Relaxed structures: InAl3As3Sb

Films of InAl3As3Sb with (010) faces were cut to different thicknesses. Each has the bulk's composition, and bare surfaces. Indices refer to the conventional cell of the ordered crystal (Cm). The in-plane lattice was held at the bulk's, and all atoms relaxed.

InAl3As3Sb (Cm), relaxed in HSE06:
{"group": "Cm", "cell": {"a": 13.78, "b": 4.176, "c": 7.248, "beta": 100.0}, "sites": [["Al", "2a", 0.2429, 0.5, 0.227], ["Al", "2a", 0.2504, 0, 0.7692], ["Al", "2a", 0.4979, 0.5, 0.0003], ["As", "2a", 0.0611, 0.5, 0.1674], ["As", "2a", 0.0698, 0, 0.7114], ["As", "2a", 0.3147, 0.5, 0.9372], ["In", "2a", 0.0095, 0.5, 0.5025], ["Sb", "2a", 0.3035, 0, 0.435]]}

InAl3As3Sb (Cm), relaxed in PBEsol:
{"group": "Cm", "cell": {"a": 13.751, "b": 4.169, "c": 7.228, "beta": 100.04}, "sites": [["Al", "2a", 0.243, 0.5, 0.2266], ["Al", "2a", 0.2504, 0, 0.7695], ["Al", "2a", 0.4977, 0.5, 0.0006], ["As", "2a", 0.061, 0.5, 0.1673], ["As", "2a", 0.0697, 0, 0.7115], ["As", "2a", 0.3147, 0.5, 0.9368], ["In", "2a", 0.0097, 0.5, 0.5025], ["Sb", "2a", 0.3036, 0, 0.4351]]}

InAl3As3Sb (Cm), relaxed in r2SCAN:
{"group": "Cm", "cell": {"a": 13.778, "b": 4.175, "c": 7.249, "beta": 100.0}, "sites": [["Al", "2a", 0.2428, 0.5, 0.2266], ["Al", "2a", 0.2504, 0, 0.7695], ["Al", "2a", 0.4978, 0.5, 0.0002], ["As", "2a", 0.0611, 0.5, 0.1669], ["As", "2a", 0.07, 0, 0.712], ["As", "2a", 0.3148, 0.5, 0.9373], ["In", "2a", 0.0096, 0.5, 0.5025], ["Sb", "2a", 0.3034, 0, 0.435]]}

The (010) surface of InAl3As3Sb (Cm), 4.2 Å film, relaxed in HSE06:
16
Lattice="7.2484 0.0029 0 -2.3988 13.5696 0 0 0 15.0864" pbc="T T F"
Sb 1.419 11.004 5.933
As 1.266 1.119 6.255
As 3.942 7.736 6.313
As 6.246 4.425 6.541
Al 3.559 9.994 7.125
In 1.018 13.497 7.143
Al 0.934 3.228 7.417
Al 5.852 6.681 7.391
Al -0.266 10.013 7.669
Al 4.652 13.466 7.696
In 2.217 6.712 7.944
Al 4.759 3.209 7.962
As 5.046 11.21 8.545
As 5.141 0.952 8.774
As 0.067 7.904 8.831
Sb 2.618 4.219 9.154

The (010) surface of InAl3As3Sb (Cm), 4.2 Å film, relaxed in PBEsol:
16
Lattice="7.2277 0.0002 0 -2.3971 13.5406 0 0 0 15.0864" pbc="T T F"
Sb 1.418 10.983 5.943
As 1.267 1.11 6.239
As 3.934 7.731 6.302
As 6.233 4.419 6.496
Al 3.543 9.972 7.166
In 1.004 13.463 7.169
Al 0.917 3.212 7.42
Al 5.828 6.657 7.399
Al -0.282 9.982 7.666
Al 4.63 13.427 7.687
Al 4.741 3.202 7.921
In 2.203 6.693 7.917
As 5.034 11.19 8.59
As 5.132 0.961 8.784
As 0.069 7.881 8.847
Sb 2.617 4.213 9.144

The (010) surface of InAl3As3Sb (Cm), 4.2 Å film, relaxed in r2SCAN:
16
Lattice="7.2491 0.0063 0 -2.3928 13.5678 0 0 0 15.0864" pbc="T T F"
Sb 1.424 11.001 5.923
As 1.266 1.125 6.263
As 3.945 7.734 6.32
As 6.249 4.43 6.561
Al 3.565 9.992 7.117
In 1.023 13.493 7.138
Al 0.938 3.231 7.421
Al 5.855 6.686 7.393
Al -0.258 10.015 7.666
Al 4.658 13.47 7.693
In 2.219 6.709 7.949
Al 4.761 3.208 7.97
As 5.053 11.214 8.525
As 5.141 0.95 8.767
As 0.069 7.909 8.824
Sb 2.62 4.217 9.163

The (010) surface of InAl3As3Sb (Cm), 6.3 Å film, relaxed in HSE06:
24
Lattice="7.2484 0.0029 0 -2.3988 13.5696 0 0 0 17.171" pbc="T T F"
As 3.857 7.713 6.228
Sb 1.243 10.836 6.158
As 0.962 0.855 6.34
As 5.999 4.296 6.359
In 0.979 13.538 6.823
Al 0.843 3.208 6.902
Al 3.639 10.014 6.934
Al 5.921 6.657 6.953
Al 0.116 0.146 8.585
As 5.048 1.042 8.586
Al 5.162 3.529 8.585
Sb 2.594 4.257 8.585
In 2.717 7.06 8.586
As 0.129 7.77 8.586
Al 0.153 10.265 8.586
As 5.052 11.176 8.585
Al 5.921 6.657 10.218
Al 3.639 10.014 10.237
Al 0.843 3.208 10.269
In 0.979 13.538 10.348
As 0.962 0.855 10.831
As 5.999 4.295 10.812
As 3.857 7.713 10.944
Sb 1.243 10.836 11.013

The (010) surface of InAl3As3Sb (Cm), 6.3 Å film, relaxed in PBEsol:
24
Lattice="7.2277 0.0002 0 -2.3971 13.5406 0 0 0 17.171" pbc="T T F"
As 3.838 7.688 6.218
Sb 1.226 10.804 6.151
As 0.946 0.845 6.33
As 5.969 4.281 6.344
In 0.957 13.498 6.846
Al 0.83 3.195 6.925
Al 5.9 6.638 6.97
Al 3.619 9.987 6.954
Al 0.127 0.153 8.585
As 5.039 1.045 8.585
Al 5.176 3.535 8.585
Sb 2.601 4.255 8.586
In 2.733 7.062 8.586
As 0.144 7.763 8.586
Al 0.165 10.259 8.585
As 5.044 11.158 8.585
Al 0.83 3.195 10.246
Al 5.9 6.638 10.202
Al 3.619 9.987 10.218
In 0.957 13.499 10.324
As 0.946 0.845 10.84
As 5.969 4.281 10.827
As 3.838 7.689 10.954
Sb 1.226 10.804 11.02

The (010) surface of InAl3As3Sb (Cm), 6.3 Å film, relaxed in r2SCAN:
24
Lattice="7.2491 0.0063 0 -2.3928 13.5678 0 0 0 17.171" pbc="T T F"
As 3.869 7.717 6.23
Sb 1.245 10.834 6.153
As 0.96 0.856 6.342
As 6.005 4.303 6.362
In 0.984 13.537 6.822
Al 0.843 3.206 6.892
Al 5.93 6.662 6.947
Al 3.645 10.017 6.927
Al 0.112 0.143 8.585
As 5.05 1.046 8.585
Al 5.165 3.531 8.585
Sb 2.592 4.252 8.586
In 2.723 7.059 8.586
As 0.131 7.769 8.586
Al 0.151 10.264 8.585
As 5.051 11.176 8.586
Al 5.929 6.662 10.224
Al 3.645 10.017 10.244
Al 0.843 3.206 10.278
In 0.984 13.537 10.349
As 0.96 0.855 10.828
As 6.004 4.302 10.809
As 3.869 7.717 10.943
Sb 1.245 10.835 11.018

The (010) surface of InAl3As3Sb (Cm), 8.3 Å film, relaxed in HSE06:
32
Lattice="7.2484 0.0029 0 -2.3988 13.5696 0 0 0 19.2556" pbc="T T F"
Sb 1.225 10.843 6.08
As 3.824 7.707 6.218
As 1.009 0.854 6.308
As 6.018 4.289 6.369
In 0.973 13.494 6.947
Al 0.829 3.169 7.003
Al 3.539 9.972 7.033
Al 5.823 6.612 7.081
In 2.55 6.994 8.436
Al 0.019 10.194 8.388
Al 0.103 0.085 8.463
Al 5.113 3.484 8.509
As 5.065 1.018 8.618
As 4.972 11.144 8.63
Sb 2.554 4.207 8.67
As 0.004 7.73 8.688
As 1.203 0.945 10.567
As 6.172 4.359 10.625
As 3.866 7.803 10.637
Sb 1.354 10.992 10.586
Al 3.914 10.269 10.746
In 3.75 0.209 10.82
Al -1.096 6.87 10.792
Al 1.219 3.41 10.868
Al 4.739 3.187 12.222
Al 4.623 13.397 12.174
In 2.172 6.71 12.308
Al -0.371 9.954 12.252
As -0.19 7.638 12.947
As 4.818 11.074 12.887
As 5.023 0.923 13.038
Sb 2.425 4.058 13.175

The (010) surface of InAl3As3Sb (Cm), 8.3 Å film, relaxed in PBEsol:
32
Lattice="7.2277 0.0002 0 -2.3971 13.5406 0 0 0 19.2556" pbc="T T F"
Sb 1.217 10.815 6.077
As 3.799 7.685 6.216
As 1.001 0.843 6.3
As 5.992 4.276 6.343
Al 0.813 3.155 7.027
In 0.953 13.453 6.981
Al 5.792 6.587 7.102
Al 3.513 9.939 7.074
In 2.546 6.985 8.443
Al 0.023 10.18 8.386
Al 0.113 0.088 8.464
Al 5.114 3.485 8.496
As 5.058 1.021 8.622
As 4.962 11.124 8.648
Sb 2.555 4.2 8.675
As 0.006 7.719 8.695
As 1.204 0.949 10.561
As 6.16 4.354 10.608
As 3.859 7.791 10.634
Sb 1.357 10.97 10.58
In 3.744 0.215 10.813
Al -1.086 6.858 10.791
Al 3.916 10.255 10.76
Al 1.222 3.41 10.87
Al 4.712 3.168 12.182
Al -0.386 9.926 12.229
Al 4.593 13.357 12.153
In 2.152 6.683 12.275
As 4.794 11.046 12.913
As 4.997 0.915 13.039
As -0.198 7.614 12.955
Sb 2.416 4.045 13.179

The (010) surface of InAl3As3Sb (Cm), 8.3 Å film, relaxed in r2SCAN:
32
Lattice="7.2491 0.0063 0 -2.3928 13.5678 0 0 0 19.2556" pbc="T T F"
Sb 1.228 10.84 6.081
As 3.832 7.709 6.218
As 1.006 0.853 6.316
As 6.019 4.294 6.375
In 0.98 13.495 6.945
Al 0.829 3.171 6.987
Al 3.55 9.974 7.02
Al 5.832 6.617 7.069
In 2.556 6.996 8.437
Al 0.021 10.193 8.394
Al 0.102 0.083 8.468
Al 5.116 3.486 8.513
As 5.069 1.022 8.615
As 4.974 11.144 8.623
Sb 2.553 4.205 8.658
As 0.005 7.729 8.681
As 1.201 0.945 10.575
As 6.17 4.36 10.632
As 3.872 7.806 10.64
Sb 1.357 10.989 10.598
Al 3.92 10.27 10.743
In 3.752 0.212 10.818
Al -1.094 6.867 10.787
Al 1.217 3.409 10.862
Al 4.746 3.191 12.236
Al 4.636 13.401 12.187
In 2.176 6.711 12.311
Al -0.367 9.955 12.269
As -0.19 7.637 12.94
As 4.823 11.078 12.881
As 5.028 0.926 13.037
Sb 2.424 4.056 13.175

The (010) surface of InAl3As3Sb (Cm), 10.4 Å film, relaxed in HSE06:
40
Lattice="7.2484 0.0029 0 -2.3988 13.5696 0 0 0 21.3402" pbc="T T F"
Sb 1.213 10.814 6.113
As 3.811 7.698 6.227
As 0.944 0.807 6.358
As 5.957 4.267 6.388
In 0.93 13.473 6.913
Al 0.775 3.144 6.954
Al 3.545 9.962 7.029
Al 5.816 6.602 7.053
Al 0.037 10.19 8.448
Al 0.065 0.065 8.542
Al 5.071 3.473 8.548
In 2.574 6.988 8.48
As 5.032 1.01 8.56
Sb 2.524 4.201 8.559
As 0.029 7.722 8.629
As 4.984 11.134 8.618
In 3.668 0.191 10.67
As 1.097 0.894 10.67
Al 1.127 3.374 10.67
As 6.092 4.336 10.67
Al -1.076 6.841 10.67
As 3.877 7.778 10.67
Al 3.906 10.241 10.67
Sb 1.322 10.949 10.67
As 0.029 7.722 12.711
As 4.984 11.134 12.722
Al 0.065 0.065 12.798
As 5.032 1.01 12.781
Al 5.071 3.473 12.792
Sb 2.524 4.201 12.781
In 2.574 6.988 12.86
Al 0.037 10.19 12.892
Al 5.816 6.602 14.287
Al 3.545 9.962 14.311
Al 0.775 3.144 14.386
In 0.93 13.473 14.427
As 0.944 0.807 14.982
As 5.957 4.267 14.953
As 3.811 7.698 15.113
Sb 1.213 10.814 15.227

The (010) surface of InAl3As3Sb (Cm), 10.4 Å film, relaxed in PBEsol:
40
Lattice="7.2277 0.0002 0 -2.3971 13.5406 0 0 0 21.3402" pbc="T T F"
Sb 1.204 10.787 6.11
As 3.786 7.672 6.225
As 0.932 0.795 6.356
As 5.922 4.249 6.376
Al 0.753 3.128 6.984
In 0.908 13.432 6.951
Al 5.784 6.575 7.078
Al 3.52 9.928 7.061
Al 0.044 10.177 8.447
Al 0.072 0.067 8.547
In 2.573 6.98 8.487
As 5.023 1.011 8.565
Al 5.068 3.472 8.551
Sb 2.523 4.195 8.561
As 0.034 7.712 8.631
As 4.976 11.114 8.622
In 3.658 0.191 10.67
As 1.094 0.895 10.67
Al 1.124 3.371 10.67
As 6.074 4.334 10.67
Al -1.063 6.832 10.67
As 3.871 7.763 10.67
Al 3.904 10.224 10.67
Sb 1.323 10.924 10.67
As 0.034 7.712 12.71
As 4.976 11.114 12.718
Al 0.072 0.067 12.793
As 5.023 1.011 12.775
Al 5.068 3.472 12.789
Sb 2.523 4.195 12.779
In 2.573 6.98 12.853
Al 0.044 10.177 12.893
Al 5.784 6.575 14.262
Al 3.521 9.928 14.279
Al 0.753 3.128 14.356
In 0.908 13.432 14.389
As 0.932 0.795 14.985
As 5.922 4.249 14.965
As 3.786 7.672 15.115
Sb 1.204 10.788 15.23

The (010) surface of InAl3As3Sb (Cm), 10.4 Å film, relaxed in r2SCAN:
40
Lattice="7.2491 0.0063 0 -2.3928 13.5678 0 0 0 21.3402" pbc="T T F"
Sb 1.215 10.813 6.108
As 3.822 7.7 6.229
As 0.942 0.807 6.363
As 5.962 4.273 6.392
Al 0.776 3.144 6.943
In 0.937 13.473 6.913
Al 5.826 6.606 7.045
Al 3.552 9.964 7.018
Al 0.036 10.188 8.447
Al 0.062 0.063 8.544
Al 5.075 3.475 8.549
In 2.58 6.99 8.482
As 5.035 1.015 8.561
Sb 2.525 4.198 8.554
As 0.031 7.721 8.627
As 4.984 11.134 8.615
In 3.665 0.193 10.67
As 1.092 0.894 10.67
Al 1.127 3.372 10.67
As 6.095 4.34 10.67
Al -1.069 6.84 10.67
As 3.887 7.782 10.67
Al 3.911 10.243 10.67
Sb 1.324 10.948 10.67
As 0.031 7.721 12.713
As 4.984 11.134 12.726
Al 0.062 0.063 12.796
As 5.035 1.015 12.78
Al 5.075 3.475 12.791
Sb 2.525 4.198 12.786
In 2.58 6.99 12.858
Al 0.036 10.188 12.893
Al 5.826 6.606 14.295
Al 3.552 9.964 14.322
Al 0.776 3.144 14.397
In 0.937 13.473 14.427
As 5.962 4.273 14.948
As 0.942 0.807 14.977
As 3.822 7.7 15.111
Sb 1.215 10.813 15.232
